Relaxed structures: MnFeAs2O6

Biaxial strain was applied to MnFeAs2O6 in the (001) plane. Positive strain is tensile. Indices refer to the conventional cell of the ordered crystal (Cm). The atoms and the rest of the lattice relaxed, so that the only stress is the imposed one.

MnFeAs2O6 (Cm), -0.5% biaxial strain in the (001) plane, spin-polarized, relaxed in PBE (VASP):
{"group": "Cm", "cell": {"a": 5.824, "b": 5.532, "c": 8.323, "beta": 95.58}, "sites": [["As", "2a", 0.4086, 0, 0.7961], ["As", "2a", 0.4318, 0, 0.2914], ["Fe", "2a", 0.0297, 0, 0.9913], ["Mn", "2a", 0.0787, 0, 0.4693], ["O", "2a", 0.1127, 0, 0.6921], ["O", "2a", 0.1157, 0, 0.2247], ["O", "4b", 0.3249, 0.2282, 0.9408], ["O", "4b", 0.3593, 0.2307, 0.4404]]}

MnFeAs2O6 (Cm), +0.5% biaxial strain in the (001) plane, spin-polarized, relaxed in PBE (VASP):
{"group": "Cm", "cell": {"a": 5.883, "b": 5.587, "c": 8.168, "beta": 95.34}, "sites": [["As", "2a", 0.4101, 0, 0.7943], ["As", "2a", 0.4281, 0, 0.2907], ["Fe", "2a", 0.0308, 0, 0.9846], ["Mn", "2a", 0.073, 0, 0.469], ["O", "2a", 0.1117, 0, 0.698], ["O", "2a", 0.1151, 0, 0.223], ["O", "4b", 0.3317, 0.2274, 0.942], ["O", "4b", 0.3567, 0.2302, 0.4418]]}

MnFeAs2O6 (Cm), +1% biaxial strain in the (001) plane, spin-polarized, relaxed in PBE (VASP):
{"group": "Cm", "cell": {"a": 5.912, "b": 5.615, "c": 8.091, "beta": 95.22}, "sites": [["As", "2a", 0.411, 0, 0.7933], ["As", "2a", 0.4262, 0, 0.2905], ["Fe", "2a", 0.0314, 0, 0.9809], ["Mn", "2a", 0.0697, 0, 0.4688], ["O", "2a", 0.1112, 0, 0.7014], ["O", "2a", 0.1149, 0, 0.2218], ["O", "4b", 0.3356, 0.2271, 0.9426], ["O", "4b", 0.3551, 0.23, 0.4426]]}

MnFeAs2O6 (Cm), +1% biaxial strain in the (001) plane, other dimensions held, spin-polarized, relaxed in PBE (VASP):
{"group": "Cm", "cell": {"a": 5.912, "b": 5.615, "c": 8.246, "beta": 95.51}, "sites": [["As", "2a", 0.4079, 0, 0.7957], ["As", "2a", 0.4277, 0, 0.2917], ["Fe", "2a", 0.0286, 0, 0.9871], ["Mn", "2a", 0.0745, 0, 0.4688], ["O", "2a", 0.1132, 0, 0.6956], ["O", "2a", 0.116, 0, 0.2234], ["O", "4b", 0.3304, 0.2275, 0.9415], ["O", "4b", 0.3585, 0.2299, 0.4409]]}
